Relaxed structures: TiSiO4

One point defect at a time was put into TiSiO4: O vacancy; Ti vacancy; Ti interstitial. The perfect cell has 24 atoms. Its lattice was held, and the atoms relaxed.

A neutral Ti interstitial in TiSiO4 (F-43m), 24-atom cell, spin-polarized, relaxed in PBEsol (Quantum ESPRESSO):
25
Lattice="-5.5892 5.5892 0 0 0 -7.9043 -5.5892 -5.5892 0" pbc="T T T"
Ti -5.715 -0.006 -7.777
O -5.452 -4.027 -7.15
O -5.452 4.016 -7.15
O -6.078 -1.362 -6.335
O -6.078 1.351 -6.335
Si -5.71 -2.941 -5.933
Si -5.71 2.93 -5.933
O -6.985 -3.467 -5.057
O -6.985 3.455 -5.057
O -4.337 -2.863 -5.036
Ti -7.04 -0.006 -4.975
O -4.337 2.852 -5.036
Ti -2.832 -2.653 -4.052
Ti -2.832 2.641 -4.052
O -7.971 -1.228 -3.354
O -7.971 1.217 -3.354
O -3.016 -1.36 -2.765
O -3.016 1.349 -2.765
Si -8.217 -0.006 -2.244
Si -2.897 -0.006 -1.839
O -9.663 -0.006 -1.484
O -7.042 -0.006 -1.128
O -1.409 -0.006 -1.125
O -4.054 -0.006 -0.681
Ti -11.043 -0.006 -0.225
